Computed properties of Sc2IrCoO6 (P4mm)

Sc2IrCoO6 was built from Bi2IrFeO6 (P4mm; itself made from Bi2FeCoO6 by substitution) by replacing Fe by Co, then replacing Bi by Sc.

rev-vdW-DF2: plane-wave DFT (VASP), gave the structure

Computing times, on virtual CPUs of a shared server
Method | k-points | One run
rev-vdW-DF2 (VASP) | 8×8×4 | 5.1 min on 12 CPUs
One run is the wall time to compute the 10-atom cell from scratch, at fixed geometry with those k-points, plus any analysis of its bands, orbitals and charges, which differs between methods.

A machine-learned potential finds that this structure, once disturbed, distorts and gains at least 262 meV per atom. The density of states is a broadened average over interpolated bands, and can be 20% or more from the value at the Fermi level itself. rev-vdW-DF2 often misses the gap of magnetic compounds like this one. The spins were started parallel, and another order may lie lower.

data_Sc2IrCoO6
_symmetry_space_group_name_H-M 'P4mm'
_symmetry_Int_Tables_number 99
_cell_length_a 3.739
_cell_length_b 3.739
_cell_length_c 8.269
_cell_angle_alpha 90
_cell_angle_beta 90
_cell_angle_gamma 90
loop_
_atom_site_label
_atom_site_fract_x
_atom_site_fract_y
_atom_site_fract_z
O1 0.5 0.5 0.0731
O2 0.5 0.5 0.5838
O3 0 0.5 0.3827
O4 0 0.5 0.8448
Co1 0.5 0.5 0.8136
Ir1 0.5 0.5 0.3175
Sc1 0 0 0.9724
Sc2 0 0 0.5284

Property | rev-vdW-DF2
Formation energy (eV/atom) | −1.780
Spin moment per atom (μB) | 0.04
Volume per atom (Å³) | 11.56
Density of states at E_F (states/eV per atom) | 0.37

It has no band gap in rev-vdW-DF2, and the states at the Fermi level are mainly Co d and Ir d.